Relaxed structures: CaMgF4

In CaMgF4, one Ca atom in 4 was replaced by Na, Si or Bi. All runs used one cell of 24 atoms, in which the atoms and the lattice relaxed.

Na substituting for Ca in CaMgF4 (P4/mmm), 1 in 4, spin-polarized, relaxed in PBE (GPAW):
{"group": "I4/mmm", "cell": {"a": 7.347, "c": 10.781}, "sites": [["Ca", "2a", 0, 0, 0], ["Ca", "4c", 0, 0.5, 0], ["F", "16n", 0, 0.2491, 0.1313], ["F", "16n", 0, 0.2534, 0.3607], ["Mg", "8f", 0.25, 0.25, 0.25], ["Na", "2b", 0, 0, 0.5]]}

Si substituting for Ca in CaMgF4 (P4/mmm), 1 in 4, relaxed in PBE (GPAW):
{"group": "I4/mmm", "cell": {"a": 7.388, "c": 10.633}, "sites": [["Ca", "2a", 0, 0, 0], ["Ca", "4c", 0, 0.5, 0], ["F", "16n", 0, 0.248, 0.3669], ["F", "16n", 0, 0.2506, 0.1338], ["Mg", "8f", 0.25, 0.25, 0.25], ["Si", "2b", 0, 0, 0.5]]}

Bi substituting for Ca in CaMgF4 (P4/mmm), 1 in 4, spin-polarized, relaxed in PBE (GPAW):
{"group": "I4/mmm", "cell": {"a": 7.425, "c": 11.038}, "sites": [["Bi", "2b", 0, 0, 0.5], ["Ca", "2a", 0, 0, 0], ["Ca", "4c", 0, 0.5, 0], ["F", "16n", 0, 0.2512, 0.1277], ["F", "16n", 0, 0.2541, 0.3525], ["Mg", "8f", 0.25, 0.25, 0.25]]}
